Computed properties of LaScNiCu (Amm2)

LaScNiCu was modelled from LaYNiCu (Amm2) by replacing Y by Sc.

r2SCAN: meta-GGA DFT (our DFT code), gave the structure
PBEsol: plane-wave DFT (our DFT code), relaxed for itself

Computing times, on virtual CPUs of a shared AMD EPYC server
Method | k-points | One run
r2SCAN (our DFT code) | 9×11×11 | 1.7 min on 1 CPU
PBEsol (our DFT code) | 9×11×11 | 55 s on 1 CPU
v2-sregTM (VASP) | 9×11×11 | not given
SCAN (VASP) | 9×11×11 | not given
HSE06 (our DFT code) | 7×9×9 | 77 s on 4 CPUs
One run is the wall time to compute the 4-atom cell from scratch, at fixed geometry with those k-points, plus any analysis of its bands, orbitals and charges, which differs between methods.

The properties listed below are for a state with no moment on Ni. The plasma energy is the unscreened one, from the bands' slopes on the Fermi surface, which was sampled on a fine grid of its own, and not on the k-mesh. It is not the plasmon's energy, which is shifted by transitions between bands. Among metals that have been measured, Drude fits to optical data mostly come within 10% of such values for simple and noble metals. They are up to about 40% lower for transition metals and their compounds, and lower still for strongly correlated ones. The mean over directions is a root mean square. The resistivity is only the part that phonons cause in a perfect, ordered crystal, by the Boltzmann equation with harmonic phonons and no thermal expansion. In tests, half of 74 compounds measured 1.1 to 2 times r2SCAN's value, or 1.2 to 2.1 times PBEsol's, in part from their defects. A quarter measured more, carbides often several times as much, and a few about a third less than was computed. With a mean free path under about 3 nm a real metal's resistivity begins to saturate. That is left out, and may be why PBEsol puts titanium's and vanadium's about 25% high. Vanadium's is 60% high in r2SCAN, which makes its coupling too strong. The mean over directions is the inverse of the mean conductivity, and is near a polycrystal's value.

Orthorhombic, Amm2 (No. 38), with a = 4.318 Å, b = 3.630 Å, c = 10.463 Å
Ni 2b (1/2, 0, 0.5822)
Cu 2a (0, 0, 0.7157)
Sc 2b (1/2, 0, 0.2658)
La 2a (0, 0, 0.9945)

Property | Method and value
Formation energy (eV/atom) | r2SCAN gives −0.239, PBEsol gives −0.242
Volume per atom (Å³) | r2SCAN gives 20.50, PBEsol gives 19.71
Resistivity from phonons at 300 K (mean over directions), in μΩ cm | r2SCAN gives 54.3, PBEsol gives 51.5
Drude plasma energy (mean over directions), in eV | r2SCAN gives 3.52, PBEsol gives 3.46

It has no band gap in r2SCAN. It has none in HSE06 either.

At 0 K, r2SCAN finds no imaginary vibration in a supercell of 192 atoms.